Relaxed structures: Zn6S2Se3Te

One point defect at a time was put into Zn6S2Se3Te: S vacancy; Te-on-Se antisite (site 1 of 2); Se vacancy (site 2 of 2). The perfect cell has 24 atoms. Its lattice was held, and the atoms relaxed.

Zn6S2Se3Te (P-4m2), relaxed in HSE06:
{"group": "P-4m2", "cell": {"a": 4.026, "c": 16.987}, "sites": [["S", "2f", 0.5, 0.5, 0.3408], ["Se", "1d", 0, 0, 0.5], ["Se", "2e", 0, 0, 0.1814], ["Te", "1b", 0.5, 0.5, 0], ["Zn", "2g", 0, 0.5, 0.0973], ["Zn", "2g", 0, 0.5, 0.4163], ["Zn", "2g", 0, 0.5, 0.7346]]}

A neutral S vacancy in Zn6S2Se3Te (P-4m2), 24-atom cell, relaxed in HSE06:
23
Lattice="4.026 4.026 0 -4.026 4.026 0 4.026 0 16.9872" pbc="T T T"
Te 1.912 2.009 0.041
Te 1.879 6.017 0.006
Zn -0.154 1.965 1.657
Zn -0.11 5.944 1.722
Se 3.955 3.976 3.103
Se -0.281 3.907 3.198
Zn 1.861 3.478 4.151
Zn -2.281 3.584 4.969
S 2.101 1.905 5.785
Zn 0.421 6.279 6.607
Zn 0.532 2.147 7.422
Se 0.094 4.285 8.374
Se 4.058 4.078 8.462
Zn 6.104 4.114 9.847
Zn 2.045 4.161 9.898
S 2.029 2.105 11.154
S 2.045 6.152 11.184
Zn 4.029 2.087 12.456
Zn 4.053 6.093 12.471
Se -0.027 4.083 13.894
Se 3.988 4.074 13.913
Zn 6.009 4.014 15.336
Zn 1.96 4.04 15.355

A neutral S vacancy in Zn6S2Se3Te (P-4m2), 24-atom cell, relaxed in PBEsol:
23
Lattice="3.9805 3.9805 0 -3.9805 3.9805 0 3.9805 0 16.7502" pbc="T T T"
Te 1.895 1.995 0.049
Te 1.855 5.951 0.023
Zn -0.143 1.955 1.651
Zn -0.113 5.891 1.729
Se 3.934 3.949 3.091
Se -0.286 3.872 3.18
Zn 1.847 3.453 4.112
Zn -2.232 3.53 4.919
S 2.097 1.865 5.706
Zn 0.431 6.189 6.503
Zn 0.508 2.117 7.297
Se 0.083 4.243 8.235
Se 3.996 4.011 8.317
Zn 2.01 4.102 9.749
Zn 6.022 4.07 9.689
S 1.999 2.076 10.988
S 2.018 6.082 11.01
Zn 3.983 2.063 12.266
Zn 4 6.023 12.286
Se -0.026 4.04 13.696
Se 3.94 4.027 13.717
Zn 1.938 3.995 15.148
Zn 5.942 3.976 15.12

A neutral S vacancy in Zn6S2Se3Te (P-4m2), 24-atom cell, relaxed in r2SCAN:
23
Lattice="4.006 4.006 0 -4.006 4.006 0 4.006 0 16.8485" pbc="T T T"
Te 1.904 2.003 0.044
Te 1.87 5.989 0.016
Zn -0.147 1.962 1.656
Zn -0.112 5.925 1.725
Se 3.942 3.967 3.098
Se -0.278 3.893 3.189
Zn 1.855 3.465 4.13
Zn -2.259 3.553 4.945
S 2.099 1.888 5.74
Zn 0.433 6.241 6.543
Zn 0.523 2.134 7.352
Se 0.089 4.263 8.294
Se 4.028 4.053 8.379
Zn 2.028 4.133 9.811
Zn 6.066 4.095 9.754
S 2.015 2.091 11.057
S 2.032 6.121 11.081
Zn 4.008 2.076 12.344
Zn 4.028 6.063 12.361
Se -0.027 4.064 13.776
Se 3.966 4.053 13.795
Zn 1.95 4.019 15.231
Zn 5.978 3.999 15.209

A neutral Te-on-Se antisite (site 1 of 2) in Zn6S2Se3Te (P-4m2), 24-atom cell, relaxed in HSE06:
24
Lattice="4.026 4.026 0 -4.026 4.026 0 4.026 0 16.9872" pbc="T T T"
Zn 0 2.122 1.56
Zn 0 5.93 1.56
Se 0 4.026 3.098
Te 4.026 4.026 3.054
Zn -1.947 4.026 4.6
Zn 1.947 4.026 4.6
S 2.013 2.013 5.868
S 2.013 6.039 5.868
Zn 0 1.995 7.131
Zn 0 6.057 7.131
Se 0 4.026 8.518
Se 4.026 4.026 8.549
Zn 2.002 4.026 9.936
Zn 6.05 4.026 9.936
S 2.013 2.013 11.198
S 2.013 6.039 11.198
Zn 4.026 2.028 12.459
Zn 4.026 6.024 12.459
Se 0 4.026 13.845
Se 4.026 4.026 13.89
Zn 1.985 4.026 15.276
Zn 6.067 4.026 15.276
Te 2.013 2.013 16.913
Te 2.013 6.039 16.913

A neutral Te-on-Se antisite (site 1 of 2) in Zn6S2Se3Te (P-4m2), 24-atom cell, relaxed in PBEsol:
24
Lattice="3.9805 3.9805 0 -3.9805 3.9805 0 3.9805 0 16.7502" pbc="T T T"
Zn 0 2.103 1.541
Zn 0 5.858 1.541
Te 3.98 3.98 3.011
Se 0 3.98 3.063
Zn -1.927 3.98 4.544
Zn 1.927 3.98 4.544
S 1.99 1.99 5.788
S 1.99 5.971 5.788
Zn 0 1.971 7.029
Zn 0 5.99 7.029
Se 0 3.98 8.398
Se 3.98 3.98 8.432
Zn 1.978 3.98 9.801
Zn 5.983 3.98 9.801
S 1.99 1.99 11.04
S 1.99 5.971 11.04
Zn 3.98 2.009 12.278
Zn 3.98 5.952 12.278
Se 0 3.98 13.642
Se 3.98 3.98 13.697
Zn 1.958 3.98 15.059
Zn 6.003 3.98 15.059
Te 1.99 1.99 16.676
Te 1.99 5.971 16.676

A neutral Te-on-Se antisite (site 1 of 2) in Zn6S2Se3Te (P-4m2), 24-atom cell, relaxed in r2SCAN:
24
Lattice="4.006 4.006 0 -4.006 4.006 0 4.006 0 16.8485" pbc="T T T"
Zn 0 2.113 1.549
Zn 0 5.899 1.549
Te 4.006 4.006 3.034
Se 0 4.006 3.078
Zn -1.937 4.006 4.57
Zn 1.937 4.006 4.57
S 2.003 2.003 5.825
S 2.003 6.009 5.825
Zn 0 1.984 7.074
Zn 0 6.028 7.074
Se 0 4.006 8.449
Se 4.006 4.006 8.481
Zn 1.992 4.006 9.856
Zn 6.02 4.006 9.856
S 2.003 2.003 11.104
S 2.003 6.009 11.104
Zn 4.006 2.019 12.351
Zn 4.006 5.993 12.351
Se 0 4.006 13.724
Se 4.006 4.006 13.771
Zn 1.973 4.006 15.146
Zn 6.039 4.006 15.146
Te 2.003 2.003 16.772
Te 2.003 6.009 16.772

A neutral Se vacancy (site 2 of 2) in Zn6S2Se3Te (P-4m2), 24-atom cell, relaxed in HSE06:
{"group": "C2", "cell": {"a": 34.448, "b": 5.694, "c": 5.694, "beta": 99.51}, "sites": [["S", "4c", 0.0757, 0.7637, 0.032], ["S", "4c", 0.0777, 0.2533, 0.5565], ["Se", "2a", 0, 0.2303, 0], ["Se", "4c", 0.158, 0.2573, 0.1408], ["Se", "4c", 0.1582, 0.7581, 0.6371], ["Te", "4c", 0.2498, 0.7606, 0.2488], ["Zn", "4c", 0.0262, 0.9768, 0.6832], ["Zn", "4c", 0.0502, 0.4665, 0.2281], ["Zn", "4c", 0.1148, 0.0007, 0.3375], ["Zn", "4c", 0.1159, 0.5069, 0.841], ["Zn", "4c", 0.2005, 0.0042, 0.9383], ["Zn", "4c", 0.2009, 0.5012, 0.4397]]}

A neutral Se vacancy (site 2 of 2) in Zn6S2Se3Te (P-4m2), 24-atom cell, relaxed in PBEsol:
{"group": "C2", "cell": {"a": 33.97, "b": 5.629, "c": 5.629, "beta": 99.54}, "sites": [["S", "4c", 0.0747, 0.7663, 0.0298], ["S", "4c", 0.0767, 0.2526, 0.559], ["Se", "2a", 0, 0.225, 0], ["Se", "4c", 0.1574, 0.7584, 0.6361], ["Se", "4c", 0.1576, 0.2578, 0.1414], ["Te", "4c", 0.2497, 0.7615, 0.2482], ["Zn", "4c", 0.0261, 0.9704, 0.6832], ["Zn", "4c", 0.0494, 0.4689, 0.23], ["Zn", "4c", 0.1138, 0.0029, 0.3368], ["Zn", "4c", 0.1152, 0.5064, 0.8424], ["Zn", "4c", 0.2001, 0.0042, 0.9369], ["Zn", "4c", 0.2007, 0.5024, 0.4402]]}

A neutral Se vacancy (site 2 of 2) in Zn6S2Se3Te (P-4m2), 24-atom cell, relaxed in r2SCAN:
{"group": "C2", "cell": {"a": 34.17, "b": 5.665, "c": 5.665, "beta": 99.54}, "sites": [["S", "4c", 0.0751, 0.7645, 0.0315], ["S", "4c", 0.0771, 0.2535, 0.558], ["Se", "2a", 0, 0.2285, 0], ["Se", "4c", 0.1577, 0.2576, 0.1413], ["Se", "4c", 0.1577, 0.7583, 0.6369], ["Te", "4c", 0.2498, 0.7609, 0.2486], ["Zn", "4c", 0.0258, 0.9732, 0.6823], ["Zn", "4c", 0.0499, 0.4672, 0.2291], ["Zn", "4c", 0.1142, 0.0019, 0.3375], ["Zn", "4c", 0.1155, 0.5067, 0.8419], ["Zn", "4c", 0.2003, 0.0043, 0.9379], ["Zn", "4c", 0.2008, 0.502, 0.4401]]}
